Relaxed structures: ScAlO3

Films of ScAlO3 with (100) faces were cut to different thicknesses. Each has the bulk's composition, and bare surfaces. Indices refer to the conventional cell of the ordered crystal (C2/m). The in-plane lattice was held at the bulk's, and all atoms relaxed.

The (100) surface of ScAlO3 (C2/m), 6.2 Å film, relaxed in PBEsol (Quantum ESPRESSO):
10
Lattice="3.1137 0 0 0 5.8358 0 0 0 17.2178" pbc="T T F"
O 1.557 1.405 6.585
O 1.557 4.085 6.585
Sc 0 2.745 6.873
Al 1.557 5.663 7.381
O 0 5.663 8.316
O 0 2.745 8.902
Al 1.557 2.745 9.836
Sc 0 5.663 10.345
O 1.557 1.167 10.633
O 1.557 4.323 10.633

The (100) surface of ScAlO3 (C2/m), 12.3 Å film, relaxed in PBEsol (Quantum ESPRESSO):
20
Lattice="3.1137 0 0 0 5.8358 0 0 0 23.3828" pbc="T T F"
O 1.557 1.379 6.627
O 1.557 4.074 6.593
Sc 0 2.732 6.852
Al 1.557 5.636 7.441
O 0 5.614 8.377
O 0 2.755 8.88
Al 1.557 2.705 9.779
Sc 0 5.669 10.471
O 1.557 1.134 10.561
O 1.557 4.207 10.73
O 0 5.487 12.653
O 0 2.724 12.821
Sc 1.557 4.025 12.912
Al 0 1.153 13.604
O 1.557 1.104 14.503
O 1.557 4.08 15.006
Al 0 4.058 15.942
Sc 1.557 1.126 16.531
O 0 2.479 16.755
O 0 5.621 16.79

The (100) surface of ScAlO3 (C2/m), 18.5 Å film, relaxed in PBEsol (Quantum ESPRESSO):
30
Lattice="3.1137 0 0 0 5.8358 0 0 0 29.5478" pbc="T T F"
O 1.557 1.396 6.63
O 1.557 4.093 6.594
Sc 0 2.751 6.845
Al 1.557 5.654 7.449
O 0 5.629 8.385
O 0 2.769 8.872
Al 1.557 2.716 9.766
Sc 0 5.687 10.485
O 1.557 1.148 10.556
O 1.557 4.21 10.729
O 0 5.482 12.66
O 0 2.703 12.867
Sc 1.557 4.009 12.892
Al 0 1.127 13.663
O 1.557 1.055 14.561
O 1.557 4.089 14.987
Al 0 4.017 15.884
Sc 1.557 1.136 16.656
O 0 2.442 16.681
O 0 5.498 16.888
O 1.557 0.935 18.818
O 1.557 3.996 18.992
Sc 0 5.294 19.062
Al 1.557 2.429 19.782
O 0 2.375 20.676
O 0 5.352 21.163
Al 1.557 5.326 22.099
Sc 0 2.393 22.702
O 1.557 3.748 22.917
O 1.557 1.051 22.954
